Crystal record: InGaAlP3 (Cmc21)

This crystal was built from InGaAlN3 (Cmc21; itself made from InN by substitution) by replacing N by P.

The DFT code relaxed the cell in r2SCAN, with the DFT code's soft PAW datasets, plane waves to 500 eV, Gaussian smearing of 0.02 eV. That geometry also served for the hybrid HSE06.

Computing times, on virtual CPUs of a shared AMD EPYC server
Method | k-points | One run
r2SCAN | 7×4×7 | 1.9 min on 1 CPU
HSE06 | 4×2×4 | 59 s on 2 CPUs
PBE0 | 4×2×4 | 74 s on 2 CPUs
One run is the wall time to compute the 12-atom cell from scratch, at fixed geometry with those k-points, plus any analysis of its bands, orbitals and charges, which differs between methods.

The formation energy's elemental references include orthorhombic P. For the thermal conductivity, force constants were fitted to randomly displaced supercells, with k-meshes of their own, for the phonons' Boltzmann equation with three-phonon, four-phonon and isotope scattering. The crystal is perfect, ordered and at its 0 K volume, and conduction and scattering by electrons are left out. With r2SCAN or PBEsol, half of about 90 measured crystals came within a fifth and nine in ten within a factor of 2, not counting the softest and most anharmonic, for which no value is given. A random alloy can conduct several times less than an ordered one, and tens of times less if its masses differ widely. A learned potential lacks long-range dipole forces, and is typically 10 to 25% from DFT.

{"space_group": "Cmc21 (No. 36)", "abc_angstrom": [3.95, 20.618, 6.505], "angles": [90, 90, 90], "sites": [["P", "4a", 0, 0.223, 0.1287], ["P", "4a", 0, 0.119, 0.6344], ["P", "4a", 0, 0.5613, 0.1051], ["Al", "4a", 0, 0.1155, 0.9979], ["Ga", "4a", 0, 0.2251, 0.499], ["In", "4a", 0, 0.5575, 0.495]]}

At 0 K, r2SCAN finds no imaginary vibration at the zone centre.

Property | r2SCAN | HSE06
Band gap (eV) | 1.66 | 2.10
Formation energy (eV/atom) | −0.527 | n/a
Volume per atom (Å³) | 22.07 | n/a
Mean lattice thermal conductivity at 300 K (W/(m K)) | 32.2 | n/a

In r2SCAN the gap is direct; the valence edge is mainly P p. PBE0 typically makes a semiconductor's gap 0.5 eV too wide. The hybrid PBE0 in a DFT program disagrees on the band gap, giving 2.77 eV. PBEsol in a DFT program disagrees on the formation energy, giving −0.380 eV/atom.